Relaxed structures: Sn2Ge7Si3

In Sn2Ge7Si3, one Sn atom in 6 (next to 3 Ge and 1 Si) was replaced by Al or Bi. All runs used one cell of 36 atoms, in which the atoms and the lattice relaxed.

Al substituting for Sn (next to 3 Ge and 1 Si) in Sn2Ge7Si3 (Cm), 1 in 6, relaxed in r2SCAN:
36
Lattice="-2.6631 0 9.3302 -7.5754 -6.0123 -0.0061 7.5754 -6.0123 0.0061" pbc="T T T"
Ge 4.426 -8.001 0.19
Ge -3.146 -6.012 0.183
Ge 4.426 -4.023 0.19
Si 0.919 -10.015 0.819
Si 0.93 -6.012 0.813
Si 0.919 -2.009 0.819
Ge 0.767 -8.011 2.232
Ge -6.801 -6.012 2.216
Ge 0.767 -4.013 2.232
Sn -2.784 -10.015 2.746
Sn -2.764 -6.012 2.739
Sn -2.784 -2.01 2.746
Ge -1.341 -8.02 3.491
Ge 6.229 -6.012 3.455
Ge -1.341 -4.004 3.491
Ge 2.514 -7.986 3.991
Ge -5.05 -6.012 3.966
Ge 2.514 -4.039 3.991
Ge -5.187 -8.024 5.373
Ge 2.269 -6.012 5.443
Ge -5.187 -4.001 5.373
Ge -1.244 -7.89 5.904
Ge -8.883 -6.012 5.857
Ge -1.244 -4.135 5.904
Sn 0.093 -9.989 6.594
Al 0.126 -6.012 6.641
Sn 0.093 -2.036 6.594
Ge -3.395 -8.015 7.081
Ge 4.134 -6.012 7.076
Ge -3.395 -4.01 7.081
Si -3.56 -10.021 8.485
Si -3.563 -6.012 8.49
Si -3.56 -2.003 8.485
Si 0.423 -6.012 9.038
Si -7.128 -8.02 9.108
Si -7.128 -4.004 9.108

Al substituting for Sn (next to 3 Ge and 1 Si) in Sn2Ge7Si3 (Cm), 1 in 6, relaxed in PBEsol:
36
Lattice="-2.6139 0 9.3189 -7.5388 -6.0216 -0.0356 7.5388 -6.0216 0.0356" pbc="T T T"
Ge 4.404 -8.014 0.205
Ge -3.134 -6.022 0.164
Ge 4.404 -4.029 0.205
Si 0.905 -10.031 0.819
Si 0.916 -6.022 0.814
Si 0.905 -2.012 0.819
Ge 0.777 -8.024 2.22
Ge -6.753 -6.022 2.174
Ge 0.777 -4.019 2.22
Sn -2.752 -10.029 2.728
Sn -2.731 -6.022 2.716
Sn -2.752 -2.014 2.728
Ge -1.325 -8.032 3.49
Ge 6.208 -6.022 3.481
Ge -1.325 -4.011 3.49
Ge -5.022 -6.022 3.944
Ge 2.504 -8 3.999
Ge 2.504 -4.043 3.999
Ge -5.134 -8.035 5.349
Ge -5.134 -4.008 5.349
Ge 2.288 -6.022 5.445
Ge -8.81 -6.022 5.823
Ge -1.206 -7.894 5.9
Ge -1.206 -4.149 5.9
Sn 0.108 -10.002 6.605
Sn 0.108 -2.042 6.605
Al 0.155 -6.022 6.663
Ge -3.358 -8.029 7.075
Ge 4.132 -6.022 7.102
Ge -3.358 -4.015 7.075
Si -3.499 -10.038 8.469
Si -3.501 -6.022 8.473
Si -3.499 -2.005 8.469
Si -7.055 -8.033 9.084
Si 0.463 -6.022 9.054
Si -7.055 -4.01 9.084

Al substituting for Sn (next to 3 Ge and 1 Si) in Sn2Ge7Si3 (Cm), 1 in 6, relaxed in HSE06:
36
Lattice="-2.6686 0 9.3414 -7.5766 -6.0232 -0.002 7.5766 -6.0232 0.002" pbc="T T T"
Ge 4.426 -8.015 0.189
Ge -3.148 -6.023 0.186
Ge 4.426 -4.032 0.189
Si 0.917 -10.033 0.815
Si 0.926 -6.023 0.81
Si 0.917 -2.013 0.815
Ge 0.765 -8.026 2.228
Ge -6.804 -6.023 2.217
Ge 0.765 -4.02 2.228
Sn -2.767 -6.023 2.744
Sn -2.785 -10.033 2.751
Sn -2.785 -2.014 2.751
Ge -1.345 -8.034 3.493
Ge 6.225 -6.023 3.454
Ge -1.345 -4.012 3.493
Ge 2.511 -8.002 3.991
Ge -5.056 -6.023 3.973
Ge 2.511 -4.045 3.991
Ge -5.191 -8.038 5.383
Ge 2.272 -6.023 5.445
Ge -5.191 -4.008 5.383
Ge -1.246 -7.904 5.913
Ge -8.882 -6.023 5.871
Ge -1.246 -4.142 5.913
Sn 0.089 -10.005 6.603
Sn 0.089 -2.041 6.603
Al 0.127 -6.023 6.651
Ge -3.4 -8.03 7.094
Ge 4.133 -6.023 7.084
Ge -3.4 -4.017 7.094
Si -3.562 -10.04 8.498
Si -3.566 -6.023 8.503
Si -3.562 -2.006 8.498
Si 0.416 -6.023 9.05
Si -7.135 -8.036 9.121
Si -7.135 -4.011 9.121

Bi substituting for Sn (next to 3 Ge and 1 Si) in Sn2Ge7Si3 (Cm), 1 in 6, relaxed in r2SCAN:
36
Lattice="-2.6552 0 9.3479 -7.598 -6.1318 -0.019 7.598 -6.1318 0.019" pbc="T T T"
Ge 4.441 -8.19 0.201
Ge -3.167 -6.132 0.176
Ge 4.441 -4.074 0.201
Si 0.915 -10.226 0.827
Si 0.915 -6.132 0.831
Si 0.915 -2.037 0.827
Ge 0.771 -8.179 2.211
Ge -6.829 -6.132 2.202
Ge 0.771 -4.085 2.211
Sn -2.76 -10.223 2.744
Sn -2.772 -6.132 2.738
Sn -2.76 -2.041 2.744
Ge -1.373 -8.17 3.426
Ge -1.373 -4.094 3.426
Ge 6.224 -6.132 3.47
Ge 2.525 -8.201 3.976
Ge -5.073 -6.132 3.969
Ge 2.525 -4.062 3.976
Ge 2.506 -6.132 5.339
Ge -5.195 -8.167 5.377
Ge -5.195 -4.096 5.377
Ge -1.317 -8.257 5.854
Ge -8.872 -6.132 5.865
Ge -1.317 -4.007 5.854
Sn 0.112 -10.239 6.644
Bi 0.108 -6.132 6.629
Sn 0.112 -2.025 6.644
Ge -3.43 -8.178 7.127
Ge -3.43 -4.086 7.127
Ge 4.203 -6.132 7.16
Si -3.547 -10.219 8.523
Si -3.547 -6.132 8.514
Si -3.547 -2.045 8.523
Si -7.136 -8.173 9.148
Si -7.136 -4.091 9.148
Si 0.497 -6.132 9.251

Bi substituting for Sn (next to 3 Ge and 1 Si) in Sn2Ge7Si3 (Cm), 1 in 6, relaxed in PBEsol:
36
Lattice="-2.6476 0 9.3674 -7.5791 -6.0958 -0.0199 7.5791 -6.0958 0.0199" pbc="T T T"
Ge 4.435 -8.145 0.191
Ge -3.147 -6.096 0.18
Ge 4.435 -4.046 0.191
Si 0.913 -10.165 0.823
Si 0.916 -6.096 0.82
Si 0.913 -2.026 0.823
Ge 0.772 -8.129 2.207
Ge -6.804 -6.096 2.199
Ge 0.772 -4.062 2.207
Sn -2.762 -10.163 2.734
Sn -2.765 -6.096 2.74
Sn -2.762 -2.029 2.734
Ge -1.357 -8.128 3.438
Ge -1.357 -4.063 3.438
Ge 6.219 -6.096 3.469
Ge 2.517 -8.152 3.983
Ge -5.059 -6.096 3.974
Ge 2.517 -4.04 3.983
Ge -5.183 -8.119 5.397
Ge 2.501 -6.096 5.363
Ge -5.183 -4.073 5.397
Ge -1.322 -8.213 5.869
Ge -8.868 -6.096 5.863
Ge -1.322 -3.979 5.869
Sn 0.115 -10.187 6.672
Bi 0.111 -6.096 6.654
Sn 0.115 -2.005 6.672
Ge -3.425 -8.128 7.154
Ge 4.189 -6.096 7.189
Ge -3.425 -4.064 7.154
Si -3.532 -10.156 8.545
Si -3.535 -6.096 8.539
Si -3.532 -2.036 8.545
Si -7.124 -8.117 9.167
Si -7.124 -4.075 9.167
Si 0.492 -6.096 9.265

Bi substituting for Sn (next to 3 Ge and 1 Si) in Sn2Ge7Si3 (Cm), 1 in 6, relaxed in HSE06:
36
Lattice="-2.6633 0 9.3696 -7.5925 -6.1148 -0.0109 7.5925 -6.1148 0.0109" pbc="T T T"
Ge 4.438 -8.169 0.202
Ge -3.159 -6.115 0.193
Ge 4.438 -4.061 0.202
Si 0.92 -10.194 0.824
Si 0.917 -6.115 0.829
Si 0.92 -2.036 0.824
Ge 0.773 -8.156 2.212
Ge -6.824 -6.115 2.208
Ge 0.773 -4.074 2.212
Sn -2.764 -10.196 2.758
Sn -2.781 -6.115 2.757
Sn -2.764 -2.033 2.758
Ge -1.373 -8.144 3.433
Ge -1.373 -4.085 3.433
Ge 6.223 -6.115 3.472
Ge 2.519 -8.176 3.983
Ge -5.079 -6.115 3.983
Ge 2.519 -4.053 3.983
Ge -5.196 -8.146 5.395
Ge 2.491 -6.115 5.357
Ge -5.196 -4.083 5.395
Ge -1.329 -8.235 5.869
Ge -8.871 -6.115 5.888
Ge -1.329 -3.994 5.869
Bi 0.094 -6.115 6.632
Sn 0.111 -10.207 6.656
Sn 0.111 -2.022 6.656
Ge -3.438 -8.153 7.151
Ge 4.191 -6.115 7.176
Ge -3.438 -4.077 7.151
Si -3.553 -10.188 8.541
Si -3.552 -6.115 8.538
Si -3.553 -2.042 8.541
Si -7.139 -8.149 9.163
Si 0.476 -6.115 9.247
Si -7.139 -4.08 9.163
